Relaxed structures: CaZrO3

The outermost plane of Ca on both faces of a (010) film of CaZrO3 was replaced by Mg, Zn or Sr. The film has 20 atoms in its cell. They relaxed, at the in-plane lattice that an earlier step gave it.

A (010) film of CaZrO3, about 10 Å thick (on the ordered crystal's own axes), relaxed in PBEsol:
20
Lattice="7.6221 0 0 0 3.1594 0 0 0 23.1169" pbc="T T F"
Ca 1.906 0 6.93
O 4.024 0 7.619
O 7.409 0 7.619
O 1.906 1.58 8.309
Zr 3.903 1.58 8.966
Zr 7.53 1.58 8.966
O 5.717 1.58 9.875
O 0.436 0 10.299
O 3.375 0 10.299
Ca 5.717 0 11.564
Ca 1.906 1.58 11.553
O 4.247 1.58 12.818
O 7.186 1.58 12.818
O 1.906 0 13.242
Zr 0.092 0 14.151
Zr 3.719 0 14.151
O 5.717 0 14.808
O 0.213 1.58 15.498
O 3.598 1.58 15.498
Ca 5.717 1.58 16.187

A (010) film of CaZrO3, about 10 Å thick (on the ordered crystal's own axes), relaxed in r2SCAN:
20
Lattice="7.6221 0 0 0 3.1594 0 0 0 23.1169" pbc="T T F"
Ca 1.906 0 6.876
O 4.032 0 7.586
O 7.401 0 7.586
O 1.906 1.58 8.266
Zr 3.903 1.58 8.94
Zr 7.53 1.58 8.94
O 5.717 1.58 9.854
O 0.435 0 10.283
O 3.376 0 10.283
Ca 5.717 0 11.565
Ca 1.906 1.58 11.552
O 4.246 1.58 12.834
O 7.187 1.58 12.834
O 1.906 0 13.263
Zr 0.092 0 14.177
Zr 3.719 0 14.177
O 5.717 0 14.85
O 0.221 1.58 15.531
O 3.59 1.58 15.531
Ca 5.717 1.58 16.241

A (010) film of CaZrO3, about 10 Å thick (on the ordered crystal's own axes), with Mg for the outermost Ca, relaxed in PBEsol:
20
Lattice="7.6221 0 0 0 3.1594 0 0 0 22.2567" pbc="T T F"
Mg 1.906 0 6.954
O 3.917 0 7.188
O 7.516 0 7.188
O 1.906 1.58 7.992
Zr 3.92 1.58 8.538
Zr 7.513 1.58 8.538
O 5.717 1.58 9.454
O 0.418 0 9.878
O 3.393 0 9.878
Ca 1.906 1.58 11.094
Ca 5.717 0 11.163
O 4.229 1.58 12.379
O 7.205 1.58 12.379
O 1.906 0 12.803
Zr 0.109 0 13.719
Zr 3.702 0 13.719
O 5.717 0 14.265
O 0.106 1.58 15.069
O 3.705 1.58 15.069
Mg 5.717 1.58 15.303

A (010) film of CaZrO3, about 10 Å thick (on the ordered crystal's own axes), with Mg for the outermost Ca, relaxed in r2SCAN:
20
Lattice="7.6221 0 0 0 3.1594 0 0 0 22.2567" pbc="T T F"
Mg 1.906 0 6.902
O 3.918 0 7.157
O 7.515 0 7.157
O 1.906 1.58 7.925
Zr 3.915 1.58 8.511
Zr 7.518 1.58 8.511
O 5.717 1.58 9.424
O 0.422 0 9.862
O 3.389 0 9.862
Ca 1.906 1.58 11.101
Ca 5.717 0 11.156
O 4.233 1.58 12.395
O 7.201 1.58 12.395
O 1.906 0 12.833
Zr 0.104 0 13.746
Zr 3.707 0 13.746
O 5.717 0 14.332
O 0.107 1.58 15.1
O 3.704 1.58 15.1
Mg 5.717 1.58 15.355

A (010) film of CaZrO3, about 10 Å thick (on the ordered crystal's own axes), with Zn for the outermost Ca, relaxed in PBEsol:
20
Lattice="7.6221 0 0 0 3.1594 0 0 0 22.2567" pbc="T T F"
Zn 1.906 0 7.035
O 3.885 0 7.177
O 7.548 0 7.177
O 1.906 1.58 8.234
Zr 3.932 1.58 8.555
Zr 7.501 1.58 8.555
O 5.717 1.58 9.468
O 0.362 0 9.897
O 3.449 0 9.897
Ca 1.906 1.58 11.064
Ca 5.717 0 11.193
O 4.173 1.58 12.36
O 7.261 1.58 12.36
O 1.906 0 12.789
Zr 0.121 0 13.702
Zr 3.69 0 13.702
O 5.717 0 14.023
O 0.074 1.58 15.08
O 3.737 1.58 15.08
Zn 5.717 1.58 15.222

A (010) film of CaZrO3, about 10 Å thick (on the ordered crystal's own axes), with Zn for the outermost Ca, relaxed in r2SCAN:
20
Lattice="7.6221 0 0 0 3.1594 0 0 0 22.2567" pbc="T T F"
Zn 1.906 0 6.94
O 3.907 0 7.149
O 7.527 0 7.149
O 1.906 1.58 8.097
Zr 3.928 1.58 8.522
Zr 7.506 1.58 8.522
O 5.717 1.58 9.44
O 0.386 0 9.873
O 3.425 0 9.873
Ca 1.906 1.58 11.075
Ca 5.717 0 11.182
O 4.197 1.58 12.384
O 7.236 1.58 12.384
O 1.906 0 12.817
Zr 0.117 0 13.735
Zr 3.695 0 13.735
O 5.717 0 14.16
O 0.096 1.58 15.108
O 3.715 1.58 15.108
Zn 5.717 1.58 15.317

A (010) film of CaZrO3, about 10 Å thick (on the ordered crystal's own axes), with Sr for the outermost Ca, relaxed in PBEsol:
20
Lattice="7.6221 0 0 0 3.1594 0 0 0 22.2567" pbc="T T F"
Sr 1.906 0 6.28
O 4.066 0 7.193
O 7.367 0 7.193
O 1.906 1.58 7.84
Zr 3.9 1.58 8.535
Zr 7.533 1.58 8.535
O 5.717 1.58 9.445
O 0.444 0 9.865
O 3.367 0 9.865
Ca 5.717 0 11.128
Ca 1.906 1.58 11.129
O 4.255 1.58 12.392
O 7.178 1.58 12.392
O 1.906 0 12.812
Zr 0.089 0 13.722
Zr 3.722 0 13.722
O 5.717 0 14.416
O 0.255 1.58 15.063
O 3.556 1.58 15.063
Sr 5.717 1.58 15.976

A (010) film of CaZrO3, about 10 Å thick (on the ordered crystal's own axes), with Sr for the outermost Ca, relaxed in r2SCAN:
20
Lattice="7.6221 0 0 0 3.1594 0 0 0 22.2567" pbc="T T F"
Sr 1.906 0 6.226
O 4.075 0 7.16
O 7.358 0 7.16
O 1.906 1.58 7.801
Zr 3.899 1.58 8.509
Zr 7.534 1.58 8.509
O 5.717 1.58 9.425
O 0.441 0 9.849
O 3.37 0 9.849
Ca 5.717 0 11.129
Ca 1.906 1.58 11.128
O 4.252 1.58 12.408
O 7.181 1.58 12.408
O 1.906 0 12.832
Zr 0.088 0 13.747
Zr 3.723 0 13.747
O 5.717 0 14.456
O 0.264 1.58 15.097
O 3.547 1.58 15.097
Sr 5.717 1.58 16.031
